Relaxed structures: LaRhSn2

In LaRhSn2, one La atom in 8 (14-fold site) was replaced by Sr or Ba. All runs used one cell of 32 atoms, in which the atoms and the lattice relaxed.

LaRhSn2 (C2/m), relaxed in r2SCAN:
{"group": "C2/m", "cell": {"a": 17.872, "b": 9.697, "c": 4.684, "beta": 105.18}, "sites": [["La", "4g", 0, 0.2335, 0], ["La", "4i", 0.2096, 0, 0.2097], ["Rh", "8j", 0.1475, 0.2505, 0.6474], ["Sn", "4i", 0.0814, 0, 0.5816], ["Sn", "4i", 0.0841, 0.5, 0.5843], ["Sn", "8j", 0.1967, 0.3389, 0.1966]]}

LaRhSn2 (C2/m), relaxed in PBEsol:
{"group": "C2/m", "cell": {"a": 17.655, "b": 9.62, "c": 4.643, "beta": 105.24}, "sites": [["La", "4g", 0, 0.2333, 0], ["La", "4i", 0.2096, 0, 0.2097], ["Rh", "8j", 0.1472, 0.2495, 0.6471], ["Sn", "4i", 0.0816, 0, 0.5819], ["Sn", "4i", 0.0843, 0.5, 0.5846], ["Sn", "8j", 0.1968, 0.3395, 0.1968]]}

LaRhSn2 (C2/m), relaxed in HSE06:
{"group": "C2/m", "cell": {"a": 17.756, "b": 9.667, "c": 4.674, "beta": 105.24}, "sites": [["La", "4g", 0, 0.2321, 0], ["La", "4i", 0.2097, 0, 0.2097], ["Rh", "8j", 0.1482, 0.2507, 0.6482], ["Sn", "4i", 0.0819, 0, 0.5821], ["Sn", "4i", 0.085, 0.5, 0.5854], ["Sn", "8j", 0.1964, 0.3395, 0.1963]]}

Sr substituting for La (14-fold site) in LaRhSn2 (C2/m), 1 in 8, relaxed in r2SCAN:
32
Lattice="-9.4193 0 0.0012 0 -9.7042 0 2.3538 4.8521 8.6139" pbc="T T T"
La -4.71 -7.456 0.001
Sr 0 -7.398 0
La 0 -2.271 0
La -4.71 -2.242 0.001
Sn -7.029 0 1.416
Sn -2.394 0.001 1.41
Sn -7.024 -4.86 1.47
Sn -2.4 -4.858 1.46
Rh -7.071 -2.431 2.536
Rh -2.348 -2.433 2.547
Rh -7.055 -7.279 2.581
Rh -2.365 -7.274 2.586
Sn -4.716 -6.414 3.396
Sn 0.006 -6.414 3.392
Sn -4.715 -3.289 3.365
Sn 0.005 -3.299 3.374
La -4.708 0.002 3.635
La -0.005 0.006 3.596
La -7.061 -4.846 5.02
La -2.358 -4.85 4.98
Sn -7.071 -1.562 5.223
Sn -2.35 -1.561 5.22
Sn -7.071 1.553 5.241
Sn -2.35 1.563 5.25
Rh -4.701 -2.422 6.029
Rh -0.011 -2.427 6.034
Rh -4.718 2.419 6.068
Rh 0.005 2.421 6.079
Sn -0.042 -0.008 7.145
Sn -4.671 -4.851 7.205
Sn -0.037 -4.852 7.199
Sn -4.665 -0.006 7.156

Sr substituting for La (14-fold site) in LaRhSn2 (C2/m), 1 in 8, relaxed in PBEsol:
32
Lattice="-9.3341 0 0.0006 0 -9.6268 0 2.333 4.8134 8.5129" pbc="T T T"
La -4.667 -7.393 0
Sr 0 -7.342 0
La 0 -2.255 0
La -4.667 -2.225 0
Sn -2.382 -4.82 1.443
Sn -6.96 0.002 1.403
Sn -2.377 0.003 1.397
Sn -6.956 -4.822 1.457
Rh -6.991 -7.231 2.548
Rh -2.344 -7.226 2.55
Rh -7.007 -2.401 2.501
Rh -2.327 -2.403 2.508
Sn -4.672 -3.265 3.328
Sn 0.005 -3.279 3.333
Sn -4.672 -6.358 3.361
Sn 0.005 -6.359 3.355
La -4.665 0.004 3.595
La -0.004 0.005 3.551
La -2.336 -4.81 4.918
La -6.997 -4.809 4.962
Sn -7.006 -1.546 5.158
Sn -2.329 -1.545 5.152
Sn -7.006 1.535 5.181
Sn -2.329 1.548 5.185
Rh -4.657 -2.412 5.964
Rh -0.01 -2.418 5.966
Rh -4.674 2.41 6.006
Rh 0.006 2.412 6.013
Sn -4.625 -4.811 7.116
Sn -0.041 -4.812 7.111
Sn -4.619 -0.007 7.07
Sn -0.045 -0.009 7.056

Sr substituting for La (14-fold site) in LaRhSn2 (C2/m), 1 in 8, relaxed in HSE06:
32
Lattice="-9.3994 0 0.0032 0 -9.6799 0 2.347 4.84 8.5558" pbc="T T T"
La -4.7 -7.463 0.002
Sr 0 -7.393 0
La -4.7 -2.212 0.002
La 0 -2.248 0
Sn -7.01 -0.002 1.42
Sn -2.394 -0.002 1.408
Sn -7.002 -4.847 1.478
Sn -2.405 -4.843 1.468
Rh -7.059 -2.428 2.531
Rh -2.341 -2.43 2.549
Rh -7.044 -7.258 2.572
Rh -2.357 -7.251 2.58
Sn -4.708 -3.283 3.337
Sn 0.006 -3.299 3.35
Sn -4.707 -6.394 3.363
Sn 0.005 -6.391 3.368
La -4.695 0.003 3.614
La -0.01 0.004 3.572
La -2.358 -4.837 4.945
La -7.043 -4.836 4.987
Sn -7.058 -1.551 5.191
Sn -2.345 -1.554 5.196
Sn -7.059 1.541 5.209
Sn -2.345 1.557 5.222
Rh -4.696 -2.411 5.979
Rh -0.008 -2.418 5.986
Rh -4.711 2.41 6.01
Rh 0.007 2.412 6.028
Sn -0.043 -4.842 7.139
Sn -4.647 -0.003 7.091
Sn -0.05 -0.007 7.081
Sn -4.658 -4.842 7.151

Ba substituting for La (14-fold site) in LaRhSn2 (C2/m), 1 in 8, relaxed in r2SCAN:
32
Lattice="-9.4456 0 0.0002 0 -9.7146 0 2.3613 4.8573 8.644" pbc="T T T"
La -4.723 -7.472 0
Ba 0 -7.361 0
La 0 -2.274 0
La -4.723 -2.243 0
Sn -7.037 -0.006 1.423
Sn -2.412 -0.008 1.421
Sn -7.015 -4.862 1.473
Sn -2.431 -4.858 1.477
Rh -7.089 -2.437 2.536
Rh -7.065 -7.284 2.603
Rh -2.376 -7.281 2.619
Rh -2.354 -2.438 2.567
Sn -4.728 -6.416 3.408
Sn 0.009 -6.428 3.443
Sn -4.73 -3.293 3.368
Sn 0.011 -3.309 3.38
La -4.72 0.007 3.65
La -0.008 0 3.607
La -7.077 -4.857 5.037
La -2.365 -4.85 4.994
Sn -7.094 -1.571 5.201
Sn -2.357 -1.559 5.236
Sn -7.095 1.549 5.264
Sn -2.354 1.565 5.276
Rh -4.709 -2.424 6.026
Rh -0.019 -2.427 6.041
Rh -4.731 2.419 6.077
Rh 0.004 2.42 6.108
Sn -4.672 -4.865 7.223
Sn -0.047 -4.863 7.221
Sn -4.653 -0.001 7.167
Sn -0.069 -0.005 7.171

Ba substituting for La (14-fold site) in LaRhSn2 (C2/m), 1 in 8, relaxed in PBEsol:
32
Lattice="-9.3563 0 -0.0006 0 -9.6335 0 2.3397 4.8168 8.5397" pbc="T T T"
La -4.678 -7.403 0
Ba 0 -7.305 0
La 0 -2.258 0
La -4.678 -2.229 0
Sn -6.968 -0.001 1.408
Sn -2.391 -0.003 1.407
Sn -6.953 -4.824 1.458
Sn -2.404 -4.82 1.457
Rh -7.021 -2.406 2.499
Rh -2.332 -2.407 2.525
Rh -6.999 -7.235 2.569
Rh -2.353 -7.231 2.578
Sn -4.685 -3.267 3.33
Sn 0.01 -3.287 3.336
Sn -4.682 -6.358 3.372
Sn 0.008 -6.371 3.399
La -4.675 0.009 3.607
La -0.006 -0.002 3.563
La -2.341 -4.808 4.932
La -7.011 -4.818 4.976
Sn -7.024 -1.554 5.14
Sn -2.335 -1.541 5.167
Sn -7.027 1.529 5.203
Sn -2.332 1.549 5.209
Rh -4.664 -2.414 5.961
Rh -0.017 -2.418 5.97
Rh -4.685 2.41 6.014
Rh 0.004 2.41 6.04
Sn -4.626 -4.82 7.133
Sn -0.049 -4.818 7.131
Sn -4.613 -0.003 7.082
Sn -0.063 -0.007 7.082

Ba substituting for La (14-fold site) in LaRhSn2 (C2/m), 1 in 8, relaxed in HSE06:
32
Lattice="-9.4226 0 0.0017 0 -9.6895 0 2.3541 4.8447 8.5859" pbc="T T T"
La -4.711 -7.477 0.001
Ba 0 -7.351 0
La 0 -2.25 0
La -4.711 -2.215 0.001
Sn -7.02 -0.006 1.426
Sn -2.407 -0.008 1.418
Sn -6.995 -4.85 1.482
Sn -2.43 -4.845 1.485
Rh -7.073 -2.434 2.531
Rh -7.051 -7.264 2.596
Rh -2.367 -7.259 2.611
Rh -2.347 -2.435 2.566
Sn -4.72 -3.288 3.34
Sn -4.717 -6.396 3.377
Sn 0.009 -6.404 3.415
Sn 0.011 -3.308 3.354
La -4.706 0.008 3.626
La -0.012 -0.001 3.584
La -7.057 -4.846 5.003
La -2.363 -4.837 4.961
Sn -7.078 -1.56 5.172
Sn -2.352 -1.551 5.211
Sn -7.08 1.536 5.233
Sn -2.349 1.557 5.248
Rh -4.702 -2.414 5.977
Rh -0.017 -2.419 5.992
Rh -4.722 2.41 6.022
Rh 0.004 2.411 6.057
Sn -4.639 0 7.103
Sn -0.074 -0.005 7.105
Sn -4.661 -4.853 7.17
Sn -0.049 -4.851 7.162
